Relaxed structures: SiC

The crystal structure of SiC was changed from R-3m to P63mc or NiAs type. The composition was held, and the atoms and the lattice relaxed within each structure's symmetry.

SiC (R-3m), unstable to distortion according to a learned potential, relaxed in rev-vdW-DF2 (VASP):
{"group": "R-3m", "cell": {"a": 2.905, "c": 37.091}, "sites": [["C", "6c", 0, 0, 0.0762], ["C", "6c", 0, 0, 0.34], ["Si", "6c", 0, 0, 0.1272], ["Si", "6c", 0, 0, 0.3913]]}

SiC (R-3m), unstable to distortion according to a learned potential, relaxed in LDA (CP2K):
{"group": "R-3m", "cell": {"a": 2.86, "c": 36.266}, "sites": [["C", "6c", 0, 0, 0.077], ["C", "6c", 0, 0, 0.34], ["Si", "6c", 0, 0, 0.1286], ["Si", "6c", 0, 0, 0.3919]]}

SiC (P63/mmc), relaxed in rev-vdW-DF2 (VASP):
{"group": "P6_3/mmc", "cell": {"a": 2.868, "c": 4.753}, "sites": [["C", "2c", "1/3", "2/3", 0.25], ["Si", "2a", 0, 0, 0]]}

SiC (P63/mmc), relaxed in LDA (CP2K):
{"group": "P6_3/mmc", "cell": {"a": 2.827, "c": 4.687}, "sites": [["C", "2c", "1/3", "2/3", 0.25], ["Si", "2a", 0, 0, 0]]}
